Relaxed structures: VZrCN

In VZrCN, one V atom in 8 was replaced by Ti or Mn. All runs used one cell of 32 atoms, in which the atoms and the lattice relaxed.

VZrCN (R-3m), relaxed in PBEsol (our DFT code):
{"group": "R-3m", "cell": {"a": 3.091, "c": 30.156}, "sites": [["C", "6c", 0, 0, 0.2586], ["N", "3a", 0, 0, 0], ["N", "3b", 0, 0, 0.5], ["V", "6c", 0, 0, 0.372], ["Zr", "6c", 0, 0, 0.1203]]}

VZrCN (R-3m), relaxed in vdW-DF3-opt2 (Quantum ESPRESSO):
{"group": "R-3m", "cell": {"a": 3.109, "c": 30.348}, "sites": [["C", "6c", 0, 0, 0.2587], ["N", "3a", 0, 0, 0], ["N", "3b", 0, 0, 0.5], ["V", "6c", 0, 0, 0.3721], ["Zr", "6c", 0, 0, 0.1202]]}

VZrCN (R-3m), relaxed in HSE06 (our DFT code):
{"group": "R-3m", "cell": {"a": 3.09, "c": 30.213}, "sites": [["C", "6c", 0, 0, 0.2586], ["N", "3a", 0, 0, 0], ["N", "3b", 0, 0, 0.5], ["V", "6c", 0, 0, 0.3724], ["Zr", "6c", 0, 0, 0.12]]}

Ti substituting for V in VZrCN (R-3m), 1 in 8, relaxed in PBEsol (our DFT code):
{"group": "R3m", "cell": {"a": 6.208, "c": 30.166}, "sites": [["C", "3a", 0, 0, 0.2405], ["C", "3a", 0, 0, 0.759], ["C", "9b", 0.0015, 0.5008, 0.242], ["C", "9b", 0.1682, 0.3364, 0.0911], ["N", "3a", 0, 0, 0.5001], ["N", "3a", 0, 0, 0.9998], ["N", "9b", 0, 0.5, 0.9998], ["N", "9b", 0.0054, 0.5027, 0.5004], ["Ti", "3a", 0, 0, 0.1331], ["V", "3a", 0, 0, 0.8674], ["V", "9b", 0.0149, 0.5075, 0.1271], ["V", "9b", 0.1785, 0.357, 0.2067], ["Zr", "3a", 0, 0, 0.3778], ["Zr", "3a", 0, 0, 0.6223], ["Zr", "9b", 0.0003, 0.5001, 0.6196], ["Zr", "9b", 0.1669, 0.3339, 0.7133]]}

Ti substituting for V in VZrCN (R-3m), 1 in 8, relaxed in vdW-DF3-opt2 (Quantum ESPRESSO):
{"group": "R3m", "cell": {"a": 6.244, "c": 30.357}, "sites": [["C", "3a", 0, 0, 0.241], ["C", "3a", 0, 0, 0.7596], ["C", "9b", 0.0029, 0.5015, 0.2422], ["C", "9b", 0.1674, 0.3348, 0.0914], ["N", "3a", 0, 0, 0.0002], ["N", "3a", 0, 0, 0.4999], ["N", "9b", 0.1667, 0.3334, 0.3335], ["N", "9b", 0.1692, 0.3385, 0.833], ["Ti", "3a", 0, 0, 0.8669], ["V", "3a", 0, 0, 0.1327], ["V", "9b", 0.0237, 0.5119, 0.1265], ["V", "9b", 0.1741, 0.3482, 0.2063], ["Zr", "3a", 0, 0, 0.3777], ["Zr", "3a", 0, 0, 0.6221], ["Zr", "9b", 0.0006, 0.5003, 0.62], ["Zr", "9b", 0.1668, 0.3337, 0.7138]]}

Ti substituting for V in VZrCN (R-3m), 1 in 8, relaxed in r2SCAN (our DFT code):
{"group": "R3m", "cell": {"a": 6.258, "c": 30.398}, "sites": [["C", "3a", 0, 0, 0.241], ["C", "3a", 0, 0, 0.7584], ["C", "9b", 0.0027, 0.5013, 0.2423], ["C", "9b", 0.1683, 0.3366, 0.0909], ["N", "3a", 0, 0, 0.5001], ["N", "3a", 0, 0, 0.9999], ["N", "9b", 0.0001, 0.5001, 0.9999], ["N", "9b", 0.0058, 0.5029, 0.5003], ["Ti", "3a", 0, 0, 0.1334], ["V", "3a", 0, 0, 0.8665], ["V", "9b", 0.0151, 0.5076, 0.1266], ["V", "9b", 0.1797, 0.3594, 0.2073], ["Zr", "3a", 0, 0, 0.3779], ["Zr", "3a", 0, 0, 0.6226], ["Zr", "9b", 0.0005, 0.5003, 0.6193], ["Zr", "9b", 0.1671, 0.3342, 0.7135]]}

Ti substituting for V in VZrCN (R-3m), 1 in 8, relaxed in HSE06 (our DFT code):
{"group": "R3m", "cell": {"a": 6.222, "c": 30.18}, "sites": [["C", "3a", 0, 0, 0.2592], ["C", "3a", 0, 0, 0.7414], ["C", "9b", 0.0029, 0.5014, 0.7422], ["C", "9b", 0.1683, 0.3365, 0.5912], ["N", "3a", 0, 0, 0.0003], ["N", "3a", 0, 0, 0.5001], ["N", "9b", 0.1669, 0.3337, 0.8334], ["N", "9b", 0.1697, 0.3393, 0.333], ["Ti", "3a", 0, 0, 0.3661], ["V", "3a", 0, 0, 0.635], ["V", "9b", 0.0318, 0.5159, 0.6261], ["V", "9b", 0.1754, 0.3509, 0.7064], ["Zr", "3a", 0, 0, 0.1218], ["Zr", "3a", 0, 0, 0.8772], ["Zr", "9b", 0.0008, 0.5004, 0.1197], ["Zr", "9b", 0.1668, 0.3336, 0.2142]]}

Mn substituting for V in VZrCN (R-3m), 1 in 8, spin-polarized, relaxed in PBEsol (our DFT code):
{"group": "R3", "cell": {"a": 6.221, "c": 29.827}, "sites": [["C", "3a", 0, 0, 0.2569], ["C", "3a", 0, 0, 0.7398], ["C", "9b", 0.1642, 0.3345, 0.5899], ["C", "9b", 0.1674, 0.829, 0.0715], ["Mn", "3a", 0, 0, 0.3792], ["N", "3a", 0, 0, 0.4981], ["N", "3a", 0, 0, 0.9973], ["N", "9b", 0.0027, 0.5027, 0.9984], ["N", "9b", 0.1675, 0.8324, 0.831], ["V", "3a", 0, 0, 0.6253], ["V", "9b", 0.023, 0.4947, 0.3667], ["V", "9b", 0.138, 0.8021, 0.9612], ["Zr", "3a", 0, 0, 0.1154], ["Zr", "3a", 0, 0, 0.878], ["Zr", "9b", 0.0005, 0.5022, 0.1182], ["Zr", "9b", 0.1629, 0.3337, 0.211]]}
